MnNiSSe (Pmc21)

The starting structure is that of MnS (P6_3mc), with 1/2 of the S replaced by Se and 1/2 of the Mn replaced by Ni in one ordered arrangement.

We optimised the atoms and lattice with plane-wave PBEsol in VASP, keeping the symmetry.

Computing times, on virtual CPUs of a shared server
Method | k-points | One run
PBEsol (VASP) | 10×7×6 | 3.1 min on 6 CPUs
One run is the wall time to compute the 8-atom cell from scratch, at fixed geometry with those k-points, plus any analysis of its bands, orbitals and charges, which differs between methods.

The density of states is a broadened average over interpolated bands, and can be 20% or more from the value at the Fermi level itself. The formation energy's elemental references include antiferromagnetic fcc Mn and the S8 molecule. Bulk MnNiSSe was computed with parallel spins. At its relaxed geometry under PBEsol, one antiparallel start ends about 30 meV per magnetic atom higher, and no other order was tried.

The crystal is orthorhombic (Pmc21). Its primitive cell in extended XYZ format, in Å:
8
Lattice="3.7234 0 0 0 5.5986 0 0 0 6.5207" pbc="T T T"
S 0 1.634 5.406
S 0 3.964 2.145
Mn 1.862 1.312 0.112
Mn 1.862 4.287 3.372
Ni 0 3.382 0.079
Ni 0 2.217 3.339
Se 1.862 4.579 5.815
Se 1.862 1.019 2.555

Property | PBEsol
Formation energy (eV/atom) | −0.349
Spin moment per atom (μB) | 0.75
Volume per atom (Å³) | 16.99
Density of states at E_F (states/eV per atom) | 0.42

It has no band gap in PBEsol, and the states at the Fermi level are mainly Ni d and Mn d. The machine-learned potential SevenNet-l3i5 has no result, as it relaxes the parent to another structure.